Relaxed structures: HfNb2TiSi4

In HfNb2TiSi4 at 10 GPa, every Ti atom was replaced by Zr or Mo. Each began in the structure of HfNb2TiSi4, and the atoms and the lattice relaxed at 10 GPa within its symmetry.

HfNb2ZrSi4 (Pmmm), at 10 GPa, relaxed in PBEsol (VASP):
{"group": "Pmmm", "cell": {"a": 3.626, "b": 4.483, "c": 7.546}, "sites": [["Hf", "1e", 0, 0.5, 0], ["Nb", "1b", 0.5, 0, 0], ["Nb", "1d", 0.5, 0, 0.5], ["Si", "2q", 0, 0, 0.2492], ["Si", "2t", 0.5, 0.5, 0.2485], ["Zr", "1g", 0, 0.5, 0.5]]}

HfNb2MoSi4 (Pmmm), at 10 GPa, relaxed in PBEsol (VASP):
{"group": "Pmmm", "cell": {"a": 3.492, "b": 4.512, "c": 7.448}, "sites": [["Hf", "1e", 0, 0.5, 0], ["Mo", "1g", 0, 0.5, 0.5], ["Nb", "1b", 0.5, 0, 0], ["Nb", "1d", 0.5, 0, 0.5], ["Si", "2q", 0, 0, 0.2535], ["Si", "2t", 0.5, 0.5, 0.2588]]}
